Orthorhombic BaNi5Sb3 from first principles

The starting structure is that of SrNi5As3 (Cmcm), with Sr replaced by Ba, and As replaced by Sb.

VASP relaxed the atoms and the lattice in PBE, with PBE PAW potentials (Ni_pv, Sb, Ba_sv_GW), a 520 eV cutoff, Gaussian smearing of 0.1 eV and 7×7×2 k-points along the computed cell's own vectors. The spins are collinear and spin–orbit coupling is left out, so no moment has an orbital part. An atom's moment is the part within a sphere round it, so the atoms' moments needn't add up to the cell's.

Computing times, on virtual CPUs of a shared server
Method | k-points | Work | Runs | Total CPU time
PBE (VASP) | 7×7×2 | 1 cell of 18 atoms, relaxed | 4 | 8.1 h
A total includes any relaxation, mostly from another method's geometry, and further runs for band edges, spin states, other properties or references, whose cells and meshes can differ.

The PBE formation energy is against the pure elements, each relaxed by the same method, and has no fitted corrections. In a test on known compounds, such values lay typically 0.05 eV per atom from measured enthalpies, and over 0.18 in one case of ten. It doesn't show whether the crystal is stable against other compounds.

The crystal is orthorhombic (Cmcm). Its 18-atom cell in POSCAR format:
BaNi5Sb3
1.0
2.0449 -6.4688 0
2.0449 6.4688 0
0 0 12.6523
Ni Sb Ba
10 6 2
Direct
0.1815 0.8185 0.4282
0.8185 0.1815 0.9282
0 0 0.5
0 0 0
0.5387 0.4613 0.1446
0.4613 0.5387 0.8554
0.4613 0.5387 0.6446
0.1815 0.8185 0.0718
0.8185 0.1815 0.5718
0.5387 0.4613 0.3554
0.6275 0.3725 0.9642
0.0944 0.9056 0.25
0.6275 0.3725 0.5358
0.3725 0.6275 0.4642
0.9056 0.0944 0.75
0.3725 0.6275 0.0358
0.1808 0.8192 0.75
0.8192 0.1808 0.25

Spin moments in μB, in the same order of atoms:
PBE: 0.00 0.00 0.00 0.00 0.00 0.00 0.00 0.00 0.00 0.00 0.00 0.00 0.00 0.00 0.00 0.00 0.00 0.00

Net spin moment of the 18-atom cell: PBE gives 0.00 μB
Formation energy: PBE gives −0.372 eV/atom
Volume: PBE gives 18.60 Å³ per atom

In PBE the state given has no atom with a moment of 0.1 μB or more, and no gap or one of under 0.1 eV. Its spins started with sizes of 1.5 μB on Ni. The crystal was first relaxed from a start with parallel spins, and two other patterns of signs were then tried at that geometry. Both ended with much the same moments as the first. An order that wasn't tried may lie lower. The relaxation kept the symmetry of the atoms and their starting spins. Any distortions of under 0.02 Å were then averaged out.